Relaxed structures: GdAlO3

In GdAlO3, one Al atom in 8 was replaced by Si, Ge or Sn. All runs used one cell of 40 atoms, in which the atoms and the lattice relaxed.

GdAlO3 (Pnma), spin-polarized, relaxed in PBEsol:
{"group": "Pnma", "cell": {"a": 5.311, "b": 7.427, "c": 5.228}, "sites": [["Al", "4a", 0, 0, 0], ["Gd", "4c", 0.0438, 0.25, 0.4898], ["O", "4c", 0.017, 0.75, 0.0776], ["O", "8d", 0.2122, 0.5413, 0.7127]]}

GdAlO3 (Pnma), spin-polarized, relaxed in HSE06:
{"group": "Pnma", "cell": {"a": 5.314, "b": 7.436, "c": 5.238}, "sites": [["Al", "4a", 0, 0, 0], ["Gd", "4c", 0.0423, 0.25, 0.4905], ["O", "4c", 0.0162, 0.75, 0.0751], ["O", "8d", 0.2134, 0.5399, 0.714]]}

GdAlO3 (Pnma), spin-polarized, relaxed in LC-ωPBE:
{"group": "Pnma", "cell": {"a": 5.305, "b": 7.426, "c": 5.237}, "sites": [["Al", "4a", 0, 0, 0], ["Gd", "4c", 0.0414, 0.25, 0.4911], ["O", "4c", 0.0152, 0.75, 0.0734], ["O", "8d", 0.2134, 0.539, 0.7138]]}

Si substituting for Al in GdAlO3 (Pnma), 1 in 8, spin-polarized, relaxed in PBEsol:
{"group": "P-1", "cell": {"a": 7.427, "b": 7.43, "c": 9.075, "alpha": 113.94, "beta": 114.0, "gamma": 90.37}, "sites": [["Al", "1c", 0, 0.5, 0], ["Al", "1d", 0.5, 0, 0], ["Al", "1e", 0.5, 0.5, 0], ["Al", "2i", 0.2484, 0.2482, 0.4979], ["Al", "2i", 0.2497, 0.7505, 0.5002], ["Gd", "2i", 0.1393, 0.1043, 0.7488], ["Gd", "2i", 0.1462, 0.6079, 0.7478], ["Gd", "2i", 0.3566, 0.8872, 0.2512], ["Gd", "2i", 0.365, 0.4005, 0.2523], ["O", "2i", 0.0117, 0.2199, 0.963], ["O", "2i", 0.019, 0.7368, 0.5389], ["O", "2i", 0.0949, 0.5853, 0.2482], ["O", "2i", 0.1614, 0.1482, 0.2379], ["O", "2i", 0.1977, 0.9811, 0.4605], ["O", "2i", 0.22, 0.9489, 0.9619], ["O", "2i", 0.2669, 0.5475, 0.0376], ["O", "2i", 0.2992, 0.5154, 0.533], ["O", "2i", 0.3351, 0.3454, 0.7495], ["O", "2i", 0.4029, 0.9179, 0.7518], ["O", "2i", 0.4841, 0.7666, 0.4673], ["O", "2i", 0.4903, 0.2679, 0.0388], ["Si", "1a", 0, 0, 0]]}

Ge substituting for Al in GdAlO3 (Pnma), 1 in 8, spin-polarized, relaxed in PBEsol:
{"group": "P-1", "cell": {"a": 7.467, "b": 7.473, "c": 9.117, "alpha": 113.85, "beta": 113.98, "gamma": 90.59}, "sites": [["Al", "1c", 0, 0.5, 0], ["Al", "1d", 0.5, 0, 0], ["Al", "1e", 0.5, 0.5, 0], ["Al", "2i", 0.2495, 0.2487, 0.4986], ["Al", "2i", 0.2497, 0.7495, 0.4998], ["Gd", "2i", 0.1423, 0.1022, 0.7458], ["Gd", "2i", 0.1488, 0.6044, 0.7459], ["Gd", "2i", 0.357, 0.8878, 0.2527], ["Gd", "2i", 0.3659, 0.4057, 0.2523], ["Ge", "1a", 0, 0, 0], ["O", "2i", 0.0149, 0.2259, 0.9571], ["O", "2i", 0.0186, 0.736, 0.5385], ["O", "2i", 0.0955, 0.581, 0.2488], ["O", "2i", 0.1734, 0.1551, 0.247], ["O", "2i", 0.1969, 0.9811, 0.4608], ["O", "2i", 0.2258, 0.941, 0.9567], ["O", "2i", 0.2677, 0.5525, 0.0376], ["O", "2i", 0.3013, 0.5171, 0.5362], ["O", "2i", 0.3356, 0.3459, 0.7495], ["O", "2i", 0.4039, 0.919, 0.7509], ["O", "2i", 0.4816, 0.7657, 0.4636], ["O", "2i", 0.4852, 0.2684, 0.0384]]}

Sn substituting for Al in GdAlO3 (Pnma), 1 in 8, spin-polarized, relaxed in PBEsol:
{"group": "P-1", "cell": {"a": 7.535, "b": 7.541, "c": 9.176, "alpha": 113.77, "beta": 113.73, "gamma": 91.0}, "sites": [["Al", "1c", 0, 0.5, 0], ["Al", "1d", 0.5, 0, 0], ["Al", "1e", 0.5, 0.5, 0], ["Al", "2i", 0.248, 0.2498, 0.4994], ["Al", "2i", 0.25, 0.7516, 0.4991], ["Gd", "2i", 0.1033, 0.6323, 0.7439], ["Gd", "2i", 0.1146, 0.1607, 0.7475], ["Gd", "2i", 0.4056, 0.3578, 0.2587], ["Gd", "2i", 0.4101, 0.8557, 0.2559], ["O", "2i", 0.0192, 0.3064, 0.5419], ["O", "2i", 0.0685, 0.0965, 0.26], ["O", "2i", 0.0699, 0.2864, 0.0521], ["O", "2i", 0.1537, 0.6771, 0.25], ["O", "2i", 0.2314, 0.5215, 0.962], ["O", "2i", 0.2359, 0.0214, 0.5414], ["O", "2i", 0.2656, 0.4801, 0.461], ["O", "2i", 0.2847, 0.9817, 0.0503], ["O", "2i", 0.3439, 0.8281, 0.7491], ["O", "2i", 0.4127, 0.4031, 0.7492], ["O", "2i", 0.4402, 0.2318, 0.9623], ["O", "2i", 0.4793, 0.1958, 0.4613], ["Sn", "1a", 0, 0, 0]]}
